Relaxed structures: FePd

Films of FePd with (11-20) faces were cut to different thicknesses. Each has the bulk's composition, and bare surfaces. The in-plane lattice was held at the bulk's, and all atoms relaxed.

The (11-20) surface of FePd (P-6m2), 4.1 Å film, spin-polarized, relaxed in PBE (VASP):
6
Lattice="4.3286 0 0 0 4.7174 0 0 0 15.7236" pbc="T T F"
Pd 0 0.76 6.454
Fe 2.164 4.003 6.688
Fe 2.164 1.505 7.862
Pd 0 3.12 7.862
Fe 2.164 4.003 9.035
Pd 0 0.76 9.269

The (11-20) surface of FePd (P-6m2), 5.4 Å film, spin-polarized, relaxed in PBE (VASP):
8
Lattice="4.3286 0 0 0 4.7174 0 0 0 17.0854" pbc="T T F"
Pd 0 0.759 6.459
Fe 2.164 3.997 6.821
Pd 0 3.116 7.826
Fe 2.164 1.563 7.855
Fe 2.164 3.922 9.231
Pd 0 0.758 9.26
Fe 2.164 1.638 10.265
Pd 0 3.117 10.626

The (11-20) surface of FePd (P-6m2), 6.8 Å film, spin-polarized, relaxed in PBE (VASP):
10
Lattice="4.3286 0 0 0 4.7174 0 0 0 18.4472" pbc="T T F"
Pd 0 0.764 6.466
Fe 2.164 4.05 6.774
Pd 0 3.114 7.799
Fe 2.164 1.548 7.931
Pd 0 0.761 9.224
Fe 2.164 3.873 9.224
Fe 2.164 1.548 10.516
Pd 0 3.114 10.649
Fe 2.164 4.05 11.673
Pd 0 0.764 11.981

The (11-20) surface of FePd (P-6m2), 8.2 Å film, spin-polarized, relaxed in PBE (VASP):
12
Lattice="4.3286 0 0 0 4.7174 0 0 0 19.809" pbc="T T F"
Pd 0 0.766 6.431
Fe 2.164 4.053 6.82
Pd 0 3.114 7.806
Fe 2.164 1.559 7.92
Pd 0 0.759 9.198
Fe 2.164 3.901 9.276
Fe 2.164 1.542 10.533
Pd 0 3.118 10.611
Fe 2.164 3.917 11.889
Pd 0 0.756 12.003
Fe 2.164 1.694 12.989
Pd 0 3.125 13.378
